Relaxed structures from a DFT study of interstitial F in BN (F-43m)

They can include metastable forms, forms that only their symmetry keeps from distorting, and reference structures, such as a clean host or a free molecule. Many lattices were held, and may come from another functional.

A supercell with the defect (32 B, 1 F and 32 N atoms, charge +1), relaxed in r2SCAN:
65
Lattice="0 7.2267 0 -7.2267 0 0 0 0 7.2267" pbc="T T T"
B -1.762 1.821 0.022
B -0.001 3.61 0.001
B -3.597 3.656 0.022
B -1.809 5.418 0.001
B -3.462 0.039 0.118
B -5.38 1.957 0.118
N -6.295 0.913 0.888
N -0.883 2.715 0.91
N -6.324 4.515 0.901
N -2.704 4.535 0.91
N -0.904 6.321 0.901
N -4.506 6.35 0.888
N -2.63 0.927 0.978
N -4.492 2.789 0.979
B -5.415 0.004 1.794
B -1.779 0 1.835
B -7.215 1.804 1.805
B -5.419 3.639 1.835
B -1.798 3.621 1.812
B -3.615 5.431 1.805
B -0.007 5.412 1.793
B -3.587 1.832 1.853
N -4.512 0.907 2.707
N -0.901 0.9 2.705
N -6.32 2.701 2.71
N -2.697 2.722 2.73
N -4.519 4.518 2.705
N -0.908 4.511 2.706
N -6.335 6.31 2.68
N -2.718 6.325 2.71
B -5.42 1.791 3.599
B -1.798 1.805 3.615
B -3.614 3.621 3.615
B -0.007 3.59 3.603
B -5.439 5.37 3.56
B -1.829 5.411 3.603
B -3.628 7.226 3.599
B -0.048 7.207 3.56
N -6.375 0.864 4.451
N -2.718 0.902 4.52
N -4.517 2.701 4.52
N -0.901 2.695 4.523
N -6.344 4.478 4.492
N -2.723 4.518 4.523
N -4.555 6.27 4.451
N -0.941 6.302 4.492
B -5.702 6.943 5.121
B -7.226 1.785 5.421
B -3.532 1.887 5.393
B -5.423 3.607 5.411
B -1.807 3.612 5.422
B -0.091 5.327 5.386
B -3.634 5.42 5.421
B -1.812 7.223 5.411
F -5.132 0.287 6.232
N -0.9 0.899 6.32
N -6.295 2.701 6.329
N -2.675 2.743 6.346
N -4.52 4.519 6.32
N -0.939 4.48 6.32
N -6.473 6.173 6.254
N -2.718 6.351 6.329
N -4.194 1.225 6.574
B -5.444 5.395 7.202
B -0.023 7.202 7.202

A supercell with the defect (108 B, 1 F and 108 N atoms, charge +1), relaxed in r2SCAN:
217
Lattice="0 10.84 0 -10.84 0 0 0 0 10.84" pbc="T T T"
B -3.607 0 0.004
B -5.364 1.833 0.031
B -1.804 1.807 0
B -10.838 3.618 0.006
B -3.597 3.625 0.006
B -7.2 3.669 0.031
B -9.034 5.427 0.004
B -5.409 5.436 0.006
B -1.807 5.417 0.001
B -7.227 7.23 0
B -3.616 7.226 0.001
B -5.415 9.036 0.006
B -7.069 0.042 0.129
B -8.991 1.964 0.129
N -9.905 0.918 0.891
N -2.703 0.905 0.904
N -4.49 2.728 0.92
N -0.895 2.709 0.901
N -9.934 4.525 0.911
N -6.305 4.543 0.92
N -2.702 4.52 0.906
N -8.129 6.33 0.904
N -4.513 6.331 0.906
N -0.906 6.32 0.903
N -9.941 8.128 0.896
N -6.325 8.138 0.901
N -2.714 8.128 0.903
N -4.509 9.94 0.911
N -0.906 9.933 0.896
N -8.116 9.969 0.891
N -6.233 0.934 0.991
N -8.1 2.8 0.991
B -9.021 0.012 1.807
B -10.834 1.811 1.807
B -3.594 1.813 1.82
B -5.402 3.632 1.824
B -1.8 3.617 1.81
B -7.22 5.44 1.82
B -3.607 5.427 1.811
B -0.002 5.424 1.809
B -9.035 7.228 1.805
B -5.417 7.234 1.81
B -1.808 7.226 1.805
B -7.223 9.039 1.807
B -3.61 9.032 1.809
B 0 9.033 1.801
B -1.805 10.839 1.805
B -5.372 0.006 1.855
B -7.194 1.84 1.867
B -9.027 3.662 1.855
N -8.118 0.915 2.718
N -4.489 0.91 2.736
N -0.897 0.903 2.703
N -9.933 2.718 2.717
N -6.302 2.731 2.739
N -2.699 2.714 2.715
N -8.124 4.544 2.736
N -4.508 4.526 2.718
N -0.901 4.517 2.711
N -9.937 6.325 2.708
N -6.32 6.335 2.715
N -2.709 6.325 2.71
N -8.13 8.136 2.703
N -4.517 8.133 2.711
N -0.904 8.129 2.702
N -9.933 9.941 2.699
N -6.315 9.941 2.717
N -2.708 9.936 2.708
B -7.22 0.003 3.618
B -3.603 0.001 3.622
B -9.031 1.813 3.618
B -5.403 1.815 3.632
B -1.801 1.808 3.613
B -7.219 3.631 3.632
B -3.605 3.618 3.62
B -0.001 3.615 3.617
B -9.033 5.43 3.622
B -5.415 5.429 3.62
B -1.806 5.419 3.613
B -7.226 7.232 3.613
B -3.614 7.227 3.613
B -0.004 7.223 3.605
B -9.036 9.033 3.604
B -5.419 9.033 3.617
B -1.811 9.029 3.605
B -0.001 10.838 3.604
N -9.938 0.902 4.511
N -6.319 0.907 4.521
N -2.709 0.903 4.515
N -8.127 2.714 4.521
N -4.508 2.715 4.527
N -0.902 2.709 4.516
N -9.937 4.514 4.517
N -6.318 4.525 4.527
N -2.708 4.516 4.519
N -8.131 6.324 4.515
N -4.517 6.326 4.519
N -0.907 6.317 4.511
N -9.942 8.122 4.502
N -6.325 8.132 4.516
N -2.716 8.127 4.511
N -8.132 9.935 4.511
N -4.519 9.937 4.517
N -0.911 9.931 4.502
B -5.42 0 5.42
B -7.224 1.81 5.417
B -3.609 1.808 5.422
B -0.005 1.803 5.41
B -9.033 3.613 5.42
B -5.414 3.619 5.425
B -1.806 3.611 5.42
B -7.225 5.424 5.422
B -3.614 5.42 5.42
B -0.004 5.41 5.414
B -9.04 7.211 5.402
B -5.423 7.228 5.42
B -1.816 7.217 5.41
B -7.23 9.029 5.41
B -3.623 9.03 5.414
B -0.018 9.015 5.393
B -9.042 10.831 5.402
B -1.823 10.834 5.402
N -8.136 0.898 6.315
N -4.519 0.904 6.325
N -0.929 0.896 6.296
N -9.936 2.702 6.324
N -6.323 2.711 6.325
N -2.709 2.708 6.326
N -8.129 4.514 6.325
N -4.516 4.517 6.327
N -0.904 4.507 6.323
N -9.943 6.307 6.311
N -6.325 6.325 6.326
N -2.717 6.317 6.32
N -8.138 8.104 6.296
N -4.527 8.13 6.323
N -0.919 8.114 6.306
N -9.961 9.913 6.288
N -6.332 9.938 6.324
N -2.727 9.93 6.311
B -9.036 1.789 7.206
B -5.415 1.811 7.22
B -1.812 1.802 7.222
B -10.838 3.607 7.227
B -7.222 3.619 7.22
B -3.611 3.614 7.226
B -9.036 5.414 7.222
B -5.42 5.423 7.226
B -1.813 5.409 7.222
B -7.231 7.221 7.222
B -3.625 7.221 7.222
B -0.019 7.196 7.203
B -9.06 8.965 7.156
B -5.427 9.036 7.227
B -1.838 9.014 7.203
B -7.244 10.837 7.206
B -3.62 10.838 7.222
B -0.068 10.813 7.156
N -10 0.858 8.053
N -6.332 0.907 8.138
N -2.714 0.901 8.126
N -8.127 2.702 8.138
N -4.514 2.713 8.132
N -0.895 2.699 8.134
N -9.933 4.509 8.131
N -6.321 4.519 8.132
N -2.71 4.51 8.13
N -8.133 6.319 8.126
N -4.523 6.323 8.13
N -0.916 6.304 8.122
N -9.967 8.085 8.096
N -6.335 8.139 8.134
N -2.73 8.117 8.122
N -8.175 9.874 8.053
N -4.524 9.941 8.131
N -0.949 9.906 8.096
B -9.322 10.551 8.725
B -5.414 0.009 9.037
B -3.608 1.81 9.033
B -0.004 1.784 9.032
B -7.133 1.9 9.014
B -9.024 3.619 9.037
B -5.39 3.644 9.036
B -1.803 3.609 9.034
B -7.223 5.426 9.033
B -3.614 5.42 9.034
B -0.004 5.412 9.029
B -9.047 7.211 9.019
B -5.424 7.23 9.034
B -1.837 7.196 9.026
B -0.102 8.931 8.994
B -7.25 9.03 9.032
B -3.622 9.03 9.029
B -1.823 10.827 9.019
F -8.736 0.297 9.827
N -4.509 0.912 9.944
N -0.905 0.892 9.927
N -9.903 2.703 9.946
N -2.704 2.71 9.938
N -8.121 4.524 9.944
N -4.504 4.529 9.941
N -0.899 4.511 9.937
N -9.941 6.318 9.933
N -6.323 6.33 9.938
N -2.722 6.311 9.935
N -8.141 8.129 9.927
N -4.523 8.135 9.937
N -0.955 8.078 9.926
N -10.088 9.786 9.861
N -2.715 9.932 9.933
N -6.331 9.97 9.946
N -6.27 2.764 9.964
N -7.8 1.233 10.199
B -0.014 7.212 10.834
B -9.058 9.005 10.812
B -1.822 9.019 10.834
B -0.028 10.815 10.812

A supercell with the defect (32 B, 1 F and 32 N atoms, charge +1), relaxed in HSE06 with r2SCAN's correction to the forces for the k-mesh:
65
Lattice="0 7.1949 0 -7.1949 0 0 0 0 7.1949" pbc="T T T"
B -1.755 1.816 0.019
B -3.581 3.642 0.019
B -3.446 0.04 0.117
B -5.357 1.951 0.117
N -6.269 0.91 0.883
N -0.881 2.704 0.906
N -6.297 4.496 0.897
N -2.692 4.516 0.906
N -4.487 6.323 0.883
N -0.901 6.295 0.897
N -2.619 0.925 0.974
N -4.472 2.778 0.974
B -5.39 0.006 1.785
B -1.77 0.002 1.825
B -7.183 1.798 1.795
B -3.57 1.827 1.841
B -5.395 3.626 1.825
B -1.79 3.607 1.802
B -3.598 5.409 1.795
B -0.006 5.391 1.783
N -4.493 0.903 2.695
N -0.898 0.898 2.693
N -6.293 2.69 2.697
N -2.686 2.711 2.718
N -4.499 4.499 2.693
N -0.905 4.492 2.694
N -6.308 6.284 2.669
N -2.706 6.298 2.697
B -5.414 5.35 3.542
B -0.047 7.177 3.542
B -3.611 0.001 3.581
B -5.396 1.786 3.581
B -1.789 1.8 3.597
B -3.597 3.607 3.597
B -0.007 3.577 3.584
B -1.82 5.39 3.584
N -6.349 0.863 4.431
N -4.534 6.242 4.43
N -2.707 0.899 4.5
N -4.498 2.689 4.5
N -0.898 2.685 4.503
N -6.316 4.46 4.472
N -2.712 4.499 4.503
N -0.937 6.275 4.472
B -5.68 6.912 5.098
B -1.802 0 5.386
B -7.193 1.781 5.395
B -3.514 1.883 5.369
B -5.397 3.595 5.386
B -1.798 3.599 5.395
B -0.091 5.306 5.359
B -3.616 5.399 5.395
F -5.104 0.292 6.199
N -6.444 6.148 6.227
N -0.897 0.896 6.292
N -6.269 2.69 6.301
N -2.664 2.732 6.317
N -4.501 4.5 6.292
N -0.935 4.462 6.293
N -2.706 6.323 6.301
N -4.184 1.213 6.545
B 0.001 3.597 7.194
B -5.418 5.376 7.168
B -1.8 5.397 7.194
B -0.02 7.174 7.168

A supercell with the defect (32 B, 1 F and 32 N atoms, charge +1), relaxed in PBEsol with r2SCAN's correction to the forces for the k-mesh:
65
Lattice="0 7.2134 0 -7.2134 0 0 0 0 7.2134" pbc="T T T"
B -1.76 1.82 0.019
B -3.591 3.651 0.019
B -3.456 0.042 0.114
B -5.368 1.955 0.114
N -6.286 0.912 0.886
N -0.883 2.711 0.908
N -6.313 4.507 0.9
N -2.699 4.528 0.908
N -4.499 6.339 0.886
N -0.904 6.311 0.9
N -2.625 0.928 0.978
N -4.483 2.786 0.978
B -5.404 0.007 1.79
B -1.775 0.001 1.83
B -7.201 1.803 1.799
B -3.579 1.832 1.845
B -5.409 3.636 1.83
B -1.794 3.616 1.806
B -3.608 5.424 1.799
B -0.006 5.404 1.788
N -4.505 0.906 2.701
N -0.9 0.9 2.7
N -6.31 2.698 2.704
N -2.692 2.719 2.725
N -4.51 4.511 2.7
N -0.907 4.504 2.701
N -6.324 6.3 2.676
N -2.713 6.315 2.704
B -3.618 0.002 3.59
B -5.409 1.792 3.59
B -1.793 1.805 3.606
B -3.606 3.617 3.606
B -0.007 3.587 3.593
B -5.429 5.365 3.552
B -1.824 5.403 3.593
B -0.046 7.195 3.552
N -6.364 0.868 4.442
N -4.542 6.26 4.442
N -2.713 0.901 4.51
N -4.51 2.698 4.51
N -0.901 2.692 4.515
N -6.332 4.472 4.484
N -2.719 4.51 4.515
N -0.939 6.292 4.484
B -5.694 6.93 5.105
B -1.806 0 5.399
B -7.21 1.787 5.409
B -3.527 1.884 5.377
B -5.411 3.605 5.399
B -1.804 3.607 5.408
B -0.092 5.318 5.371
B -3.624 5.414 5.409
F -5.132 0.279 6.232
N -6.464 6.16 6.246
N -0.899 0.898 6.308
N -6.285 2.698 6.316
N -2.673 2.737 6.335
N -4.512 4.511 6.308
N -0.939 4.472 6.309
N -2.713 6.339 6.316
N -4.187 1.224 6.561
B -7.213 3.606 7.212
B -5.432 5.389 7.188
B -1.805 5.411 7.212
B -0.021 7.192 7.188
